Relaxed structures: Cu4AlGa3O8

Biaxial strain was applied to Cu4AlGa3O8 in the (0001) plane. Positive strain is tensile. The atoms and the rest of the lattice relaxed, so that the only stress is the imposed one.

Cu4AlGa3O8 (P-3m1), -2.4% biaxial strain in the (0001) plane, relaxed in PBE (VASP):
{"group": "P-3m1", "cell": {"a": 2.914, "c": 23.293}, "sites": [["Al", "1a", 0, 0, 0], ["Cu", "2d", "1/3", "2/3", 0.1221], ["Cu", "2d", "1/3", "2/3", 0.626], ["Ga", "1b", 0, 0, 0.5], ["Ga", "2c", 0, 0, 0.248], ["O", "2d", "1/3", "2/3", 0.0412], ["O", "2d", "1/3", "2/3", 0.2026], ["O", "2d", "1/3", "2/3", 0.5454], ["O", "2d", "1/3", "2/3", 0.7066]]}

Cu4AlGa3O8 (P-3m1), -1.2% biaxial strain in the (0001) plane, relaxed in PBE (VASP):
{"group": "P-3m1", "cell": {"a": 2.95, "c": 23.185}, "sites": [["Al", "1a", 0, 0, 0], ["Cu", "2d", "1/3", "2/3", 0.1221], ["Cu", "2d", "1/3", "2/3", 0.626], ["Ga", "1b", 0, 0, 0.5], ["Ga", "2c", 0, 0, 0.2481], ["O", "2d", "1/3", "2/3", 0.041], ["O", "2d", "1/3", "2/3", 0.203], ["O", "2d", "1/3", "2/3", 0.545], ["O", "2d", "1/3", "2/3", 0.7069]]}

Cu4AlGa3O8 (P-3m1), +1.2% biaxial strain in the (0001) plane, relaxed in PBE (VASP):
{"group": "P-3m1", "cell": {"a": 3.021, "c": 22.97}, "sites": [["Al", "1a", 0, 0, 0], ["Cu", "2d", "1/3", "2/3", 0.1223], ["Cu", "2d", "1/3", "2/3", 0.6259], ["Ga", "1b", 0, 0, 0.5], ["Ga", "2c", 0, 0, 0.2482], ["O", "2d", "1/3", "2/3", 0.0406], ["O", "2d", "1/3", "2/3", 0.2038], ["O", "2d", "1/3", "2/3", 0.5444], ["O", "2d", "1/3", "2/3", 0.7074]]}

Cu4AlGa3O8 (P-3m1), +2.4% biaxial strain in the (0001) plane, relaxed in PBE (VASP):
{"group": "P-3m1", "cell": {"a": 3.057, "c": 22.862}, "sites": [["Al", "1a", 0, 0, 0], ["Cu", "2d", "1/3", "2/3", 0.1223], ["Cu", "2d", "1/3", "2/3", 0.6259], ["Ga", "1b", 0, 0, 0.5], ["Ga", "2c", 0, 0, 0.2482], ["O", "2d", "1/3", "2/3", 0.0403], ["O", "2d", "1/3", "2/3", 0.2042], ["O", "2d", "1/3", "2/3", 0.5441], ["O", "2d", "1/3", "2/3", 0.7077]]}

Cu4AlGa3O8 (P-3m1), +2.4% biaxial strain in the (0001) plane, other dimensions held, relaxed in PBE (VASP):
{"group": "P-3m1", "cell": {"a": 3.057, "c": 23.078}, "sites": [["Al", "1a", 0, 0, 0], ["Cu", "2d", "1/3", "2/3", 0.1223], ["Cu", "2d", "1/3", "2/3", 0.6259], ["Ga", "1b", 0, 0, 0.5], ["Ga", "2c", 0, 0, 0.2482], ["O", "2d", "1/3", "2/3", 0.0404], ["O", "2d", "1/3", "2/3", 0.204], ["O", "2d", "1/3", "2/3", 0.5442], ["O", "2d", "1/3", "2/3", 0.7076]]}
